Relaxed structures: CdZn3Te4

In CdZn3Te4, every Te atom was replaced by S or Se. Each began in the structure of CdZn3Te4, and the atoms and the lattice relaxed within its symmetry.

CdZn3Te4 (I-42m), relaxed in LDA (GPAW):
{"group": "I-42m", "cell": {"a": 6.081, "c": 12.136}, "sites": [["Cd", "2b", 0, 0, 0.5], ["Te", "8i", 0.2383, 0.2383, 0.1299], ["Zn", "2a", 0, 0, 0], ["Zn", "4d", 0, 0.5, 0.25]]}

CdZn3Te4 (I-42m), relaxed in r2SCAN (GPAW):
{"group": "I-42m", "cell": {"a": 6.209, "c": 12.388}, "sites": [["Cd", "2b", 0, 0, 0.5], ["Te", "8i", 0.2379, 0.2379, 0.13], ["Zn", "2a", 0, 0, 0], ["Zn", "4d", 0, 0.5, 0.25]]}

CdZn3S4 (I-42m), relaxed in PBEsol (VASP):
{"group": "I-42m", "cell": {"a": 5.48, "c": 10.922}, "sites": [["Cd", "2b", 0, 0, 0.5], ["S", "8i", 0.2351, 0.2351, 0.1315], ["Zn", "2a", 0, 0, 0], ["Zn", "4d", 0, 0.5, 0.25]]}

CdZn3S4 (I-42m), relaxed in HSE06 (VASP):
{"group": "I-42m", "cell": {"a": 5.543, "c": 11.05}, "sites": [["Cd", "2b", 0, 0, 0.5], ["S", "8i", 0.2358, 0.2358, 0.1311], ["Zn", "2a", 0, 0, 0], ["Zn", "4d", 0, 0.5, 0.25]]}

CdZn3Se4 (I-42m), relaxed in PBEsol (VASP):
{"group": "I-42m", "cell": {"a": 5.754, "c": 11.472}, "sites": [["Cd", "2b", 0, 0, 0.5], ["Se", "8i", 0.2364, 0.2364, 0.1309], ["Zn", "2a", 0, 0, 0], ["Zn", "4d", 0, 0.5, 0.25]]}

CdZn3Se4 (I-42m), relaxed in LDA (GPAW):
{"group": "I-42m", "cell": {"a": 5.671, "c": 11.31}, "sites": [["Cd", "2b", 0, 0, 0.5], ["Se", "8i", 0.2364, 0.2364, 0.1308], ["Zn", "2a", 0, 0, 0], ["Zn", "4d", 0, 0.5, 0.25]]}

CdZn3Se4 (I-42m), relaxed in r2SCAN (GPAW):
{"group": "I-42m", "cell": {"a": 5.776, "c": 11.51}, "sites": [["Cd", "2b", 0, 0, 0.5], ["Se", "8i", 0.236, 0.236, 0.131], ["Zn", "2a", 0, 0, 0], ["Zn", "4d", 0, 0.5, 0.25]]}

CdZn3Se4 (I-42m), relaxed in HSE06 (VASP):
{"group": "I-42m", "cell": {"a": 5.813, "c": 11.596}, "sites": [["Cd", "2b", 0, 0, 0.5], ["Se", "8i", 0.2369, 0.2369, 0.1306], ["Zn", "2a", 0, 0, 0], ["Zn", "4d", 0, 0.5, 0.25]]}
